Relaxed structures: GeSiO4

In GeSiO4, every Si atom was replaced by Ti, Sn or Hf. Each began in the structure of GeSiO4, and the atoms and the lattice relaxed within its symmetry.

GeTiO4 (P312), unstable to distortion according to a learned potential, relaxed in r2SCAN (VASP):
{"group": "P312", "cell": {"a": 5.568, "c": 9.421}, "sites": [["Ge", "2i", "2/3", "1/3", 0.1827], ["O", "1b", 0, 0, 0.5], ["O", "1e", "2/3", "1/3", 0], ["O", "6l", 0.3405, 0.0873, 0.7554], ["Ti", "2g", 0, 0, 0.308]]}

GeTiO4 (P312), unstable to distortion according to a learned potential, relaxed in PBEsol (VASP):
{"group": "P312", "cell": {"a": 5.616, "c": 9.398}, "sites": [["Ge", "2i", "2/3", "1/3", 0.1834], ["O", "1b", 0, 0, 0.5], ["O", "1e", "2/3", "1/3", 0], ["O", "6l", 0.3398, 0.0967, 0.7546], ["Ti", "2g", 0, 0, 0.308]]}

GeSnO4 (P312), unstable to distortion according to a learned potential, relaxed in r2SCAN (VASP):
{"group": "P312", "cell": {"a": 5.407, "c": 9.75}, "sites": [["Ge", "2i", "2/3", "1/3", 0.1769], ["O", "1b", 0, 0, 0.5], ["O", "1e", "2/3", "1/3", 0], ["O", "6l", 0.356, 0.0368, 0.7625], ["Sn", "2g", 0, 0, 0.3038]]}

GeSnO4 (P312), unstable to distortion according to a learned potential, relaxed in PBEsol (VASP):
{"group": "P312", "cell": {"a": 5.392, "c": 9.75}, "sites": [["Ge", "2i", "2/3", "1/3", 0.1771], ["O", "1b", 0, 0, 0.5], ["O", "1e", "2/3", "1/3", 0], ["O", "6l", 0.3563, 0.0319, 0.7624], ["Sn", "2g", 0, 0, 0.3036]]}

GeHfO4 (P312), unstable to distortion according to a learned potential, relaxed in PBEsol (VASP):
{"group": "P312", "cell": {"a": 5.988, "c": 9.697}, "sites": [["Ge", "2i", "2/3", "1/3", 0.1781], ["Hf", "2g", 0, 0, 0.301], ["O", "1b", 0, 0, 0.5], ["O", "1e", "2/3", "1/3", 0], ["O", "6l", 0.3509, 0.1678, 0.7625]]}

GeTiO4 (P312), held on the lattice of GeSiO4, relaxed in r2SCAN (VASP):
{"group": "P312", "cell": {"a": 5.077, "c": 8.888}, "sites": [["Ge", "2i", "2/3", "1/3", 0.1893], ["O", "1b", 0, 0, 0.5], ["O", "1e", "2/3", "1/3", 0], ["O", "6l", 0.3439, 0.0057, 0.7526], ["Ti", "2g", 0, 0, 0.3027]]}

GeTiO4 (P312), held on the lattice of GeSiO4, relaxed in PBEsol (VASP):
{"group": "P312", "cell": {"a": 5.086, "c": 8.905}, "sites": [["Ge", "2i", "2/3", "1/3", 0.1894], ["O", "1b", 0, 0, 0.5], ["O", "1e", "2/3", "1/3", 0], ["O", "6l", 0.3432, 0.0062, 0.752], ["Ti", "2g", 0, 0, 0.3031]]}
